Relaxed structures: Ta4C3

One point defect at a time was put into Ta4C3: C vacancy (site 1 of 3); Ta vacancy (site 1 of 4); Ta vacancy (site 2 of 4). The perfect cell has 28 atoms. Its lattice was held, and the atoms relaxed.

A neutral C vacancy (site 1 of 3) in Ta4C3 (R3m), 28-atom cell, relaxed in PBE (Quantum ESPRESSO):
{"group": "R3m", "cell": {"a": 6.256, "c": 30.74}, "sites": [["C", "3a", 0, 0, 0.4963], ["C", "3a", 0, 0, 0.5861], ["C", "9b", 0.0002, 0.5001, 0.496], ["C", "9b", 0.002, 0.501, 0.0024], ["C", "9b", 0.1667, 0.3334, 0.9181], ["Ta", "3a", 0, 0, 0.1244], ["Ta", "3a", 0, 0, 0.2949], ["Ta", "3a", 0, 0, 0.7091], ["Ta", "3a", 0, 0, 0.874], ["Ta", "9b", 0.0008, 0.5004, 0.1239], ["Ta", "9b", 0.0014, 0.5007, 0.8741], ["Ta", "9b", 0.0036, 0.5018, 0.7099], ["Ta", "9b", 0.0057, 0.5029, 0.2931]]}

A neutral Ta vacancy (site 1 of 4) in Ta4C3 (R3m), 28-atom cell, relaxed in PBE (Quantum ESPRESSO):
{"group": "R3m", "cell": {"a": 6.256, "c": 30.74}, "sites": [["C", "3a", 0, 0, 0.0024], ["C", "3a", 0, 0, 0.4982], ["C", "3a", 0, 0, 0.5838], ["C", "9b", 0.1677, 0.3354, 0.336], ["C", "9b", 0.1693, 0.3386, 0.9179], ["C", "9b", 0.1702, 0.3404, 0.8282], ["Ta", "3a", 0, 0, 0.1226], ["Ta", "3a", 0, 0, 0.2966], ["Ta", "3a", 0, 0, 0.709], ["Ta", "9b", 0.001, 0.5005, 0.7093], ["Ta", "9b", 0.0122, 0.5061, 0.8751], ["Ta", "9b", 0.1682, 0.3363, 0.6249], ["Ta", "9b", 0.1686, 0.3372, 0.4599]]}

A neutral Ta vacancy (site 2 of 4) in Ta4C3 (R3m), 28-atom cell, relaxed in PBE (Quantum ESPRESSO):
{"group": "R3m", "cell": {"a": 6.256, "c": 30.74}, "sites": [["C", "3a", 0, 0, 0.0045], ["C", "3a", 0, 0, 0.4954], ["C", "3a", 0, 0, 0.5845], ["C", "9b", 0.0016, 0.5008, 0.0022], ["C", "9b", 0.167, 0.3339, 0.9176], ["C", "9b", 0.1673, 0.3346, 0.8289], ["Ta", "3a", 0, 0, 0.2923], ["Ta", "3a", 0, 0, 0.7102], ["Ta", "3a", 0, 0, 0.8762], ["Ta", "9b", 0.0008, 0.5004, 0.2942], ["Ta", "9b", 0.0046, 0.5023, 0.8724], ["Ta", "9b", 0.1696, 0.3393, 0.0426], ["Ta", "9b", 0.1713, 0.3426, 0.4596]]}
